Relaxed structures: SnS2

Sheets with different numbers of (0001) layers were taken from layered SnS2, stacked as in the bulk. Each sheet stands free in vacuum, and its atoms and in-plane lattice relaxed.

A sheet of SnS2 (P63mc), 2 layers, relaxed in PBE+D3(BJ):
6
Lattice="3.6662 0 0 -1.8331 3.175 0 0 0 21.7795" pbc="T T F"
S 0 0 6.481
Sn 1.833 1.058 7.965
S 0 2.117 9.446
S 0 0 12.335
Sn 0 2.117 13.816
S 1.833 1.058 15.298

A sheet of SnS2 (P63mc), 3 layers, relaxed in PBE+D3(BJ):
9
Lattice="3.6667 0 0 -1.8334 3.1755 0 0 0 27.5974" pbc="T T F"
S 0 0 6.468
Sn 1.833 1.058 7.951
S 0 2.117 9.432
S 0 0 12.319
Sn 0 2.117 13.8
S 1.833 1.058 15.279
S 0 0 18.166
Sn 1.833 1.058 19.647
S 0 2.117 21.129
